Relaxed structures: ZrSnSe4

In ZrSnSe4, a fraction x of the Zr atoms was replaced by Hf. Every composition used one cell of 12 atoms with 2 of these sites, and the atoms and the lattice relaxed.

HfSnSe4 (Imma), relaxed in PBE (VASP):
{"group": "Imma", "cell": {"a": 7.556, "b": 7.817, "c": 11.157}, "sites": [["Hf", "4c", 0.25, 0.25, 0.25], ["Se", "8h", 0, 0.0065, 0.2473], ["Se", "8i", 0.2457, 0.25, 0.0058], ["Sn", "4b", 0, 0, 0.5]]}
